Relaxed structures: Ga3BNAs3

Films of Ga3BNAs3 with (010) faces were cut to different thicknesses. Each has the bulk's composition, and bare surfaces. Indices refer to the conventional cell of the ordered crystal (Cm). The in-plane lattice was held at the bulk's, and all atoms relaxed.

Ga3BNAs3 (Cm), relaxed in PBEsol:
{"group": "Cm", "cell": {"a": 12.037, "b": 3.655, "c": 6.427, "beta": 99.33}, "sites": [["As", "2a", 0.197, 0, 0.1078], ["As", "2a", 0.417, 0.5, 0.3265], ["As", "2a", 0.4426, 0, 0.7933], ["B", "2a", 0.2391, 0.5, 0.3097], ["Ga", "2a", 0.0275, 0.5, 0.4849], ["Ga", "2a", 0.24, 0, 0.6947], ["Ga", "2a", 0.494, 0.5, 0.0159], ["N", "2a", 0.1929, 0.5, 0.517]]}

The (010) surface of Ga3BNAs3 (Cm), 3.7 Å film, relaxed in r2SCAN:
16
Lattice="6.4265 0.0022 0 -1.9477 11.886 0 0 0 14.8301" pbc="T T F"
As 1.357 0.484 5.924
As 5.418 3.824 6.107
As 3.38 7.305 6.405
Ga 1.093 2.735 6.774
Ga 5.254 5.972 7.169
B 3.886 3.092 7.273
Ga 1.196 11.519 7.34
N 2.61 3.71 7.356
Ga 2.17 5.576 7.49
N 1.636 9.653 7.474
B 2.912 9.035 7.557
Ga 6.228 0.029 7.66
Ga 0.119 8.678 8.056
As 4.354 1.362 8.425
As 4.444 9.767 8.722
As 0.383 6.427 8.906

The (010) surface of Ga3BNAs3 (Cm), 3.7 Å film, relaxed in PBEsol:
16
Lattice="6.4278 -0.0003 0 -1.9528 11.8765 0 0 0 14.8301" pbc="T T F"
As 1.368 0.491 5.901
As 5.415 3.818 6.125
As 3.385 7.301 6.406
Ga 1.084 2.723 6.806
Ga 5.249 5.964 7.202
B 3.887 3.087 7.285
Ga 1.187 11.509 7.341
N 2.609 3.703 7.375
Ga 2.163 5.571 7.489
B 2.911 9.025 7.545
N 1.632 9.641 7.455
Ga 6.225 0.025 7.628
Ga 0.108 8.661 8.023
As 4.361 1.363 8.424
As 4.439 9.757 8.705
As 0.392 6.429 8.928

The (010) surface of Ga3BNAs3 (Cm), 5.5 Å film, relaxed in r2SCAN:
24
Lattice="6.4265 0.0022 0 -1.9477 11.886 0 0 0 16.6579" pbc="T T F"
As 1.258 0.669 6.033
As 2.979 6.978 6.157
As 5.229 3.558 6.441
Ga 5.068 5.947 6.633
Ga 1.365 11.544 6.74
N 1.67 9.674 6.839
Ga 1.238 2.951 6.905
B 2.847 8.941 6.923
Ga 0.307 0.178 8.329
As 4.461 1.072 8.329
B 4.07 3.2 8.329
N 2.582 3.68 8.329
Ga 2.445 5.731 8.329
As 0.205 6.646 8.328
Ga 0.473 9.01 8.329
As 4.41 9.646 8.329
B 2.846 8.941 9.734
Ga 1.238 2.951 9.753
N 1.67 9.674 9.818
Ga 1.364 11.544 9.916
Ga 5.068 5.947 10.024
As 5.229 3.559 10.216
As 2.979 6.979 10.5
As 1.258 0.669 10.625

The (010) surface of Ga3BNAs3 (Cm), 5.5 Å film, relaxed in PBEsol:
24
Lattice="6.4278 -0.0003 0 -1.9528 11.8765 0 0 0 16.6579" pbc="T T F"
As 1.25 0.666 6.032
As 2.953 6.975 6.167
As 5.22 3.533 6.457
Ga 5.049 5.934 6.646
N 1.677 9.67 6.833
Ga 1.358 11.542 6.756
Ga 1.235 2.949 6.92
B 2.852 8.93 6.94
Ga 0.327 0.189 8.329
As 4.472 1.092 8.329
B 4.073 3.206 8.329
N 2.594 3.675 8.329
Ga 2.46 5.717 8.329
As 0.212 6.633 8.329
Ga 0.485 9.006 8.329
As 4.404 9.629 8.329
Ga 1.235 2.948 9.737
B 2.853 8.93 9.718
N 1.677 9.67 9.824
Ga 1.358 11.542 9.901
Ga 5.049 5.934 10.011
As 5.22 3.532 10.2
As 2.954 6.976 10.491
As 1.25 0.665 10.626

The (010) surface of Ga3BNAs3 (Cm), 7.3 Å film, relaxed in r2SCAN:
32
Lattice="6.4265 0.0022 0 -1.9477 11.886 0 0 0 18.4858" pbc="T T F"
As 1.23 0.693 5.875
As 3.028 7.026 6.102
As 5.254 3.576 6.545
Ga 5.076 5.987 6.759
Ga 1.214 11.525 6.832
Ga 1.22 2.869 7.037
B 2.827 8.93 7.036
N 1.629 9.671 7.035
Ga 0.091 0.107 7.991
Ga 2.474 5.686 8.152
B 4.028 3.152 8.315
N 2.574 3.664 8.301
As 4.313 9.621 8.344
As 4.328 1.017 8.371
As 0.264 6.628 8.415
Ga 0.461 9.01 8.444
Ga 1.435 3.067 10.041
As 1.238 0.685 10.07
As 5.287 3.678 10.141
As 3.354 6.96 10.114
B 3.054 9.095 10.17
N 1.6 9.607 10.184
Ga 1.5 11.629 10.333
Ga -0.883 6.05 10.495
B 3.801 2.987 11.449
Ga 0.246 8.812 11.448
N 2.603 3.728 11.45
Ga 6.05 0.044 11.726
Ga 2.188 5.582 11.653
As 4.28 9.519 11.94
As 4.002 1.083 12.384
As 0.256 6.637 12.61

The (010) surface of Ga3BNAs3 (Cm), 7.3 Å film, relaxed in PBEsol:
32
Lattice="6.4278 -0.0003 0 -1.9528 11.8765 0 0 0 18.4858" pbc="T T F"
As 1.233 0.707 5.861
As 3.004 7.017 6.114
As 5.254 3.551 6.602
Ga 5.055 5.977 6.798
Ga 1.205 11.532 6.852
B 2.82 8.918 7.036
N 1.628 9.673 7.027
Ga 1.22 2.848 7.09
Ga 0.093 0.112 7.97
Ga 2.482 5.664 8.162
N 2.586 3.655 8.329
As 4.307 9.607 8.327
As 4.336 1.032 8.391
B 4.033 3.151 8.36
As 0.271 6.619 8.434
Ga 0.457 9.009 8.438
Ga 1.434 3.07 10.048
As 1.248 0.68 10.051
As 3.36 6.97 10.094
B 3.056 9.089 10.125
As 5.283 3.669 10.158
N 1.61 9.593 10.156
Ga 1.506 11.602 10.324
Ga -0.883 6.05 10.515
B 3.796 2.98 11.45
Ga 0.244 8.786 11.396
N 2.604 3.735 11.458
Ga 2.181 5.594 11.634
Ga 6.031 0.039 11.688
As 4.278 9.489 11.883
As 3.98 1.079 12.371
As 0.257 6.645 12.624

The (010) surface of Ga3BNAs3 (Cm), 9.1 Å film, relaxed in r2SCAN:
40
Lattice="6.4265 0.0022 0 -1.9477 11.886 0 0 0 20.3136" pbc="T T F"
As 1.19 0.686 5.949
As 2.962 7.025 6.095
As 5.215 3.558 6.575
Ga 5.012 5.969 6.638
Ga 1.211 11.506 6.797
Ga 1.177 2.866 7.113
B 2.81 8.922 7.051
N 1.63 9.669 7.054
Ga 0.118 0.109 8.107
Ga 2.415 5.694 8.175
As 0.213 6.644 8.225
As 4.346 1.025 8.271
B 4.031 3.148 8.385
N 2.548 3.669 8.41
As 4.334 9.6 8.399
Ga 0.485 9 8.519
As 1.299 0.705 10.157
Ga 1.575 3.116 10.157
As 5.194 3.624 10.157
Ga 5.389 6.007 10.157
As 3.2 6.911 10.157
B 3.04 9.08 10.157
N 1.605 9.614 10.157
Ga 1.568 11.615 10.157
Ga 0.485 9 11.794
B 4.031 3.148 11.928
N 2.548 3.669 11.903
As 4.334 9.6 11.914
As 4.346 1.025 12.042
Ga 2.415 5.694 12.138
As 0.213 6.644 12.088
Ga 0.118 0.109 12.206
Ga 1.177 2.866 13.2
B 2.81 8.922 13.262
N 1.63 9.669 13.259
Ga 1.211 11.506 13.516
As 5.215 3.558 13.738
Ga 5.012 5.969 13.675
As 2.962 7.025 14.218
As 1.19 0.686 14.365

The (010) surface of Ga3BNAs3 (Cm), 9.1 Å film, relaxed in PBEsol:
40
Lattice="6.4278 -0.0003 0 -1.9528 11.8765 0 0 0 20.3136" pbc="T T F"
As 1.182 0.689 5.952
As 2.934 7.027 6.113
As 5.214 3.534 6.613
Ga 4.988 5.957 6.662
Ga 1.197 11.507 6.824
B 2.808 8.911 7.073
N 1.633 9.67 7.066
Ga 1.174 2.85 7.157
Ga 0.12 0.109 8.11
Ga 2.427 5.677 8.185
As 0.22 6.632 8.223
As 4.351 1.043 8.283
B 4.033 3.148 8.404
N 2.561 3.664 8.424
As 4.33 9.58 8.412
Ga 0.487 8.993 8.532
As 1.308 0.702 10.157
Ga 1.573 3.119 10.157
As 5.195 3.614 10.157
Ga 5.381 6.007 10.156
As 3.189 6.92 10.157
B 3.041 9.073 10.156
N 1.614 9.604 10.157
Ga 1.575 11.596 10.157
Ga 0.487 8.993 11.782
B 4.033 3.148 11.909
N 2.561 3.664 11.889
As 4.33 9.58 11.901
As 4.351 1.043 12.03
Ga 2.427 5.677 12.128
As 0.22 6.632 12.089
Ga 0.12 0.109 12.203
Ga 1.174 2.85 13.156
B 2.808 8.911 13.24
N 1.633 9.67 13.247
Ga 1.197 11.507 13.489
As 5.214 3.533 13.7
Ga 4.988 5.957 13.651
As 2.934 7.027 14.2
As 1.182 0.688 14.361
